Relaxed structures: Cs2LiGaF6

One point defect at a time was put into Cs2LiGaF6: F vacancy; Cs vacancy; Li interstitial. The perfect cell has 30 atoms. Its lattice was held, and the atoms relaxed.

Cs2LiGaF6 (P-3m1), relaxed in PBEsol:
{"group": "P-3m1", "cell": {"a": 6.196, "c": 5.073}, "sites": [["Cs", "2d", "1/3", "2/3", 0.732], ["F", "6i", 0.1402, 0.2804, 0.231], ["Ga", "1a", 0, 0, 0], ["Li", "1b", 0, 0, 0.5]]}

A neutral F vacancy in Cs2LiGaF6 (P-3m1), 30-atom cell, spin-polarized, relaxed in PBEsol:
29
Lattice="6.1957 0 5.0728 -3.0979 5.3657 5.0728 -3.0979 -5.3657 5.0728" pbc="T T T"
Li -0.264 -0.126 2.564
F 1.273 -0.771 3.875
F -0.017 1.465 3.877
F -1.356 -0.785 3.955
Ga -2.963 -5.284 5.096
Ga 0.004 -0.016 5.071
F 0.006 -1.514 6.248
F 1.316 0.744 6.226
F -1.286 0.754 6.249
F 4.905 0.803 6.318
F -3.052 3.862 6.325
Cs 3.092 -1.802 6.404
Cs 0.017 3.547 6.414
Cs -3.121 -1.756 6.45
Li 0.016 -0.027 7.608
Cs -3.073 1.787 8.66
Cs 3.089 1.836 8.823
F 3.115 -3.79 8.868
Cs 0.062 -3.587 8.92
F -4.821 -0.77 8.873
F -1.309 -0.766 8.961
F 1.291 -0.749 8.973
F -0.015 1.504 8.956
F 1.874 4.662 9.047
Ga -0.021 0.004 10.138
F -0.018 -1.503 11.309
F -1.337 0.743 11.297
F 1.288 0.765 11.29
Li 0.003 0.016 12.699

A neutral Cs vacancy in Cs2LiGaF6 (P-3m1), 30-atom cell, spin-polarized, relaxed in PBEsol:
{"group": "R3", "cell": {"a": 10.731, "c": 15.219}, "sites": [["Cs", "3a", 0, 0, 0.4214], ["Cs", "3a", 0, 0, 0.7609], ["Cs", "9b", 0.0078, 0.6719, 0.9077], ["F", "9b", 0.0042, 0.1965, 0.2597], ["F", "9b", 0.0057, 0.4775, 0.4107], ["F", "9b", 0.1353, 0.4661, 0.5856], ["F", "9b", 0.1389, 0.3365, 0.0768], ["F", "9b", 0.1414, 0.3352, 0.4113], ["F", "9b", 0.1447, 0.4758, 0.257], ["Ga", "9b", 0.0014, 0.3377, 0.3338], ["Li", "9b", 0.0024, 0.3242, 0.1669]]}

A neutral Li interstitial in Cs2LiGaF6 (P-3m1), 30-atom cell, relaxed in PBEsol:
{"group": "R3", "cell": {"a": 10.731, "c": 15.219}, "sites": [["Cs", "3a", 0, 0, 0.0776], ["Cs", "3a", 0, 0, 0.379], ["Cs", "3a", 0, 0, 0.7826], ["Cs", "9b", 0.0108, 0.6755, 0.9022], ["F", "9b", 0.0017, 0.1698, 0.5828], ["F", "9b", 0.0085, 0.4805, 0.4092], ["F", "9b", 0.0144, 0.2094, 0.2442], ["F", "9b", 0.1378, 0.338, 0.0675], ["F", "9b", 0.1435, 0.4602, 0.5828], ["F", "9b", 0.1501, 0.337, 0.405], ["Ga", "9b", 0.0123, 0.3456, 0.328], ["Li", "3a", 0, 0, 0.5841], ["Li", "9b", 0.0014, 0.3253, 0.4923]]}
